In5CP3N (Cm)

In5CP3N was modelled from Sc5CN4 (I4/m) by replacing Sc by In, then replacing 75% of the N by P in an ordered pattern.

VASP relaxed the cell in PBEsol, with PBE PAW potentials (C, N, P, In_d), a 520 eV cutoff, Gaussian smearing of 0.1 eV. A copy was also relaxed with the machine-learned potential PET-OMAD-S.

Computing times, on virtual CPUs of a shared Intel Xeon server
Method | k-points | One run
PBEsol (VASP) | 8×8×8 | 2.9 min on 6 CPUs
PET-OMAD-S | n/a | under 1 s on 1 CPU
One run is the wall time to compute the 10-atom cell from scratch, at fixed geometry with those k-points, plus any analysis of its bands, orbitals and charges, which differs between methods.

A machine-learned potential finds that this structure, once disturbed, distorts and gains at least 132 meV per atom. The formation energy's elemental references include diamond-cubic C and orthorhombic P. Optical values are for the mean permittivity over polarisations, from direct transitions, broadened by 0.1 eV or more, and lack excitons, local fields and phonons. They have a k-mesh of their own (12×12×12), which can leave them a few per cent off. Free electrons have Gaussian fillings of 0.2 eV here, and an assumed damping of 0.1 eV. In tests on known metals, the reflectance of orange or red light was typically 5 points off, but up to 30 in coloured ones such as copper and gold. In tests on known crystals, the index and extinction at 193 nm were typically 0.1 off, and at times 0.6. The density of states is a broadened average over interpolated bands, and can be 20% or more from the value at the Fermi level itself.

The crystal is monoclinic (Cm). Its primitive cell in extended XYZ format, in Å:
10
Lattice="1.0972 -2.351 -6.0569 1.0176 -2.3866 6.0569 -6.2131 0.0673 0.0476" pbc="T T T"
C -5.139 -2.294 0.162
P -4.112 -1.836 3.653
P 0.028 -2.828 -3.696
P -1.967 -0.878 -1.338
N -1.946 -3.709 0.943
In -3.857 -4.563 0.236
In -3.247 -1.449 1.141
In -0.895 -3.24 -0.939
In -4.303 -1.921 -1.98
In -0.208 -2.934 2.104

Property | PBEsol | PET-OMAD-S
Formation energy (eV/atom) | 0.403 | 0.411
Volume per atom (Å³) | 17.74 | 17.77
Reflectance at 589 nm (%) | 43.9 | n/a
Refractive index at 589 nm | 3.94 | n/a
Extinction coefficient at 193 nm | 2.00 | n/a
Density of states within 0.4 eV of E_F (states/eV per atom) | 0.46 | n/a

It has no band gap in PBEsol.

At 0 K, PET-OMAD-S finds it unstable, with imaginary vibration at the zone centre (down to 157i cm⁻¹). In PBEsol it is unstable against its elements.